Relaxed structures: Cd2HgZnSe4

In Cd2HgZnSe4, every Se atom was replaced by S or Te. Each began in the structure of Cd2HgZnSe4, and the atoms and the lattice relaxed within its symmetry.

Cd2HgZnSe4 (P-4m2), relaxed in r2SCAN (our DFT code):
{"group": "P-4m2", "cell": {"a": 4.245, "c": 12.157}, "sites": [["Cd", "2e", 0, 0, 0.2622], ["Hg", "1b", 0.5, 0.5, 0], ["Se", "2g", 0, 0.5, 0.3926], ["Se", "2g", 0, 0.5, 0.8674], ["Zn", "1c", 0.5, 0.5, 0.5]]}

Cd2HgZnSe4 (P-4m2), relaxed in GAM (VASP):
{"group": "P-4m2", "cell": {"a": 4.383, "c": 12.52}, "sites": [["Cd", "2e", 0, 0, 0.2619], ["Hg", "1b", 0.5, 0.5, 0], ["Se", "2g", 0, 0.5, 0.3919], ["Se", "2g", 0, 0.5, 0.867], ["Zn", "1c", 0.5, 0.5, 0.5]]}

Cd2HgZnSe4 (P-4m2), relaxed in AM05 (SIESTA):
{"group": "P-4m2", "cell": {"a": 4.263, "c": 12.099}, "sites": [["Cd", "2e", 0, 0, 0.2618], ["Hg", "1b", 0.5, 0.5, 0], ["Se", "2g", 0, 0.5, 0.3915], ["Se", "2g", 0, 0.5, 0.8677], ["Zn", "1c", 0.5, 0.5, 0.5]]}

Cd2HgZnS4 (P-4m2), relaxed in r2SCAN (our DFT code):
{"group": "P-4m2", "cell": {"a": 4.056, "c": 11.655}, "sites": [["Cd", "2e", 0, 0, 0.2635], ["Hg", "1b", 0.5, 0.5, 0], ["S", "2g", 0, 0.5, 0.3943], ["S", "2g", 0, 0.5, 0.8665], ["Zn", "1c", 0.5, 0.5, 0.5]]}

Cd2HgZnS4 (P-4m2), relaxed in GAM (VASP):
{"group": "P-4m2", "cell": {"a": 4.147, "c": 11.881}, "sites": [["Cd", "2e", 0, 0, 0.2635], ["Hg", "1b", 0.5, 0.5, 0], ["S", "2g", 0, 0.5, 0.394], ["S", "2g", 0, 0.5, 0.866], ["Zn", "1c", 0.5, 0.5, 0.5]]}

Cd2HgZnTe4 (P-4m2), relaxed in r2SCAN (our DFT code):
{"group": "P-4m2", "cell": {"a": 4.555, "c": 12.945}, "sites": [["Cd", "2e", 0, 0, 0.2595], ["Hg", "1b", 0.5, 0.5, 0], ["Te", "2g", 0, 0.5, 0.3897], ["Te", "2g", 0, 0.5, 0.8696], ["Zn", "1c", 0.5, 0.5, 0.5]]}

Cd2HgZnTe4 (P-4m2), relaxed in GAM (VASP):
{"group": "P-4m2", "cell": {"a": 4.704, "c": 13.349}, "sites": [["Cd", "2e", 0, 0, 0.2593], ["Hg", "1b", 0.5, 0.5, 0], ["Te", "2g", 0, 0.5, 0.389], ["Te", "2g", 0, 0.5, 0.8692], ["Zn", "1c", 0.5, 0.5, 0.5]]}

Cd2HgZnTe4 (P-4m2), relaxed in AM05 (SIESTA):
{"group": "P-4m2", "cell": {"a": 4.557, "c": 12.89}, "sites": [["Cd", "2e", 0, 0, 0.2589], ["Hg", "1b", 0.5, 0.5, 0], ["Te", "2g", 0, 0.5, 0.3885], ["Te", "2g", 0, 0.5, 0.8703], ["Zn", "1c", 0.5, 0.5, 0.5]]}

Cd2HgZnS4 (P-4m2), held on the lattice of Cd2HgZnSe4, relaxed in r2SCAN (our DFT code):
{"group": "P-4m2", "cell": {"a": 4.245, "c": 12.157}, "sites": [["Cd", "2e", 0, 0, 0.2629], ["Hg", "1b", 0.5, 0.5, 0], ["S", "2g", 0, 0.5, 0.3932], ["S", "2g", 0, 0.5, 0.8666], ["Zn", "1c", 0.5, 0.5, 0.5]]}

Cd2HgZnS4 (P-4m2), held on the lattice of Cd2HgZnSe4, relaxed in PBEsol (our DFT code):
{"group": "P-4m2", "cell": {"a": 4.216, "c": 12.042}, "sites": [["Cd", "2e", 0, 0, 0.2622], ["Hg", "1b", 0.5, 0.5, 0], ["S", "2g", 0, 0.5, 0.3925], ["S", "2g", 0, 0.5, 0.8672], ["Zn", "1c", 0.5, 0.5, 0.5]]}

Cd2HgZnS4 (P-4m2), held on the lattice of Cd2HgZnSe4, relaxed in GAM (VASP):
{"group": "P-4m2", "cell": {"a": 4.383, "c": 12.521}, "sites": [["Cd", "2e", 0, 0, 0.2629], ["Hg", "1b", 0.5, 0.5, 0], ["S", "2g", 0, 0.5, 0.3924], ["S", "2g", 0, 0.5, 0.8654], ["Zn", "1c", 0.5, 0.5, 0.5]]}
